Relaxed structures: Cs2AgGaF6

Films of Cs2AgGaF6 with (110) faces were cut to different thicknesses. Each has the bulk's composition, and bare surfaces. Indices refer to the conventional cell of the ordered crystal (Fm-3m). The in-plane lattice was held at the bulk's, and all atoms relaxed.

Cs2AgGaF6 (Fm-3m), relaxed in PBE (VASP):
{"group": "Fm-3m", "cell": {"a": 8.971}, "sites": [["Ag", "4b", 0, 0, 0.5], ["Cs", "8c", 0.25, 0.25, 0.25], ["F", "24e", 0, 0, 0.2173], ["Ga", "4a", 0, 0, 0]]}

The (110) surface of Cs2AgGaF6 (Fm-3m), 6.4 Å film, relaxed in PBE (VASP):
20
Lattice="6.3436 0 0 0 8.9713 0 0 0 18.9497" pbc="T T F"
F 1.758 4.486 6.76
F 4.585 4.486 6.76
Cs 0 2.333 7.708
Cs 0 6.638 7.708
Ga 3.172 4.486 7.974
Ag 3.172 0 8.099
F 3.172 2.435 8.058
F 3.172 6.537 8.058
F 1.863 4.486 9.444
F 4.481 4.486 9.444
F 1.309 0 9.505
F 5.034 0 9.505
F 0 2.051 10.891
Ag 0 4.486 10.85
F 0 6.92 10.891
Ga 0 0 10.976
Cs 3.172 2.153 11.242
Cs 3.172 6.819 11.242
F 1.413 0 12.19
F 4.93 0 12.19

The (110) surface of Cs2AgGaF6 (Fm-3m), 9.5 Å film, relaxed in PBE (VASP):
30
Lattice="6.3436 0 0 0 8.9713 0 0 0 22.1275" pbc="T T F"
F 1.767 4.486 6.655
F 4.577 4.486 6.655
Cs 0 2.376 7.721
Cs 0 6.595 7.721
Ga 3.172 4.486 7.875
F 3.172 2.394 7.951
F 3.172 6.577 7.951
Ag 3.172 0 8.103
F 1.819 4.486 9.305
F 4.524 4.486 9.305
F 1.351 0 9.663
F 4.992 0 9.663
Ga 0 0 11.064
F 0 1.942 11.064
Cs 3.172 2.286 11.064
Ag 0 4.486 11.064
Cs 3.172 6.685 11.064
F 0 7.029 11.064
F 1.351 0 12.464
F 4.992 0 12.464
F 1.819 4.486 12.823
F 4.524 4.486 12.823
Ag 3.172 0 14.025
F 3.172 2.394 14.177
F 3.172 6.577 14.177
Ga 3.172 4.486 14.253
Cs 0 2.376 14.406
Cs 0 6.595 14.406
F 1.767 4.486 15.473
F 4.577 4.486 15.473

The (110) surface of Cs2AgGaF6 (Fm-3m), 12.7 Å film, relaxed in PBE (VASP):
40
Lattice="6.3436 0 0 0 8.9713 0 0 0 25.3054" pbc="T T F"
F 1.768 4.486 6.678
F 4.576 4.486 6.678
Cs 0 2.374 7.717
Cs 0 6.597 7.717
Ga 3.172 4.486 7.902
F 3.172 2.407 7.978
F 3.172 6.564 7.978
Ag 3.172 0 8.083
F 1.82 4.486 9.338
F 4.523 4.486 9.338
F 1.343 0 9.604
F 5.001 0 9.604
Ga 0 0 11.013
F 0 1.949 11.004
F 0 7.023 11.004
Cs 3.172 2.27 11.092
Ag 0 4.486 11.06
Cs 3.172 6.701 11.092
F 1.385 0 12.38
F 4.959 0 12.38
F 1.787 4.486 12.925
F 4.557 4.486 12.925
Ag 3.172 0 14.245
Cs 0 2.216 14.213
Cs 0 6.756 14.213
F 3.172 2.537 14.301
Ga 3.172 4.486 14.292
F 3.172 6.434 14.301
F 1.829 4.486 15.701
F 4.515 4.486 15.701
F 1.351 0 15.968
F 4.992 0 15.968
Ag 0 4.486 17.222
F 0 2.079 17.327
F 0 6.892 17.327
Ga 0 0 17.403
Cs 3.172 2.111 17.588
Cs 3.172 6.86 17.588
F 1.404 0 18.627
F 4.94 0 18.627
